Relaxed structures: TiSn3S8

In TiSn3S8, a fraction x of the S atoms was replaced by Te. Every composition used one cell of 12 atoms with 8 of these sites, and the atoms and the lattice relaxed.

TiSn3S8 (P2/m), relaxed in rVV10 (our DFT code):
{"group": "P2/m", "cell": {"a": 5.79, "b": 3.666, "c": 12.849, "beta": 90.87}, "sites": [["S", "2m", 0.2416, 0, 0.575], ["S", "2m", 0.2598, 0, 0.0851], ["S", "2n", 0.2533, 0.5, 0.3443], ["S", "2n", 0.2552, 0.5, 0.831], ["Sn", "1b", 0, 0.5, 0], ["Sn", "2m", 0.0042, 0, 0.2544], ["Ti", "1f", 0, 0.5, 0.5]]}

TiSn3S8 (P2/m), relaxed in r2SCAN+rVV10 (our DFT code):
{"group": "P2/m", "cell": {"a": 5.914, "b": 3.6, "c": 12.573, "beta": 90.62}, "sites": [["S", "2m", 0.235, 0, 0.5762], ["S", "2m", 0.2501, 0, 0.0847], ["S", "2n", 0.2455, 0.5, 0.3419], ["S", "2n", 0.2455, 0.5, 0.8309], ["Sn", "1b", 0, 0.5, 0], ["Sn", "2m", 0.0041, 0, 0.2538], ["Ti", "1f", 0, 0.5, 0.5]]}

TiSn3S8 (P2/m), relaxed in LDA (SIESTA):
{"group": "P2/m", "cell": {"a": 5.458, "b": 3.583, "c": 12.566, "beta": 90.69}, "sites": [["S", "2m", 0.2551, 0, 0.5735], ["S", "2m", 0.275, 0, 0.0853], ["S", "2n", 0.2682, 0.5, 0.8305], ["S", "2n", 0.2686, 0.5, 0.3466], ["Sn", "1b", 0, 0.5, 0], ["Sn", "2m", 0.006, 0, 0.2552], ["Ti", "1f", 0, 0.5, 0.5]]}

TiSn3Te4S4 (P2/m), relaxed in r2SCAN+rVV10 (our DFT code):
{"group": "P2/m", "cell": {"a": 6.532, "b": 3.723, "c": 13.496, "beta": 94.68}, "sites": [["S", "2m", 0.1903, 0, 0.586], ["S", "2m", 0.2183, 0, 0.0919], ["Sn", "1b", 0, 0.5, 0], ["Sn", "2m", 0.015, 0, 0.2527], ["Te", "2n", 0.2804, 0.5, 0.8429], ["Te", "2n", 0.2925, 0.5, 0.3561], ["Ti", "1f", 0, 0.5, 0.5]]}

TiSn3Te4S4 (P2/m), relaxed in LDA (SIESTA):
{"group": "P2/m", "cell": {"a": 5.985, "b": 3.603, "c": 13.79, "beta": 90.79}, "sites": [["S", "2m", 0.1997, 0, 0.5806], ["S", "2m", 0.2487, 0, 0.0849], ["Sn", "1b", 0, 0.5, 0], ["Sn", "2m", 0.0274, 0, 0.2518], ["Te", "2n", 0.3104, 0.5, 0.8388], ["Te", "2n", 0.3282, 0.5, 0.3601], ["Ti", "1f", 0, 0.5, 0.5]]}

TiSn3Te8 (P2/m), relaxed in LDA (SIESTA):
{"group": "P2/m", "cell": {"a": 5.854, "b": 3.994, "c": 14.888, "beta": 93.89}, "sites": [["Sn", "1b", 0, 0.5, 0], ["Sn", "2m", 0.0003, 0, 0.2532], ["Te", "2m", 0.2654, 0, 0.4311], ["Te", "2m", 0.3065, 0, 0.9168], ["Te", "2n", 0.2851, 0.5, 0.6512], ["Te", "2n", 0.3032, 0.5, 0.1719], ["Ti", "1f", 0, 0.5, 0.5]]}
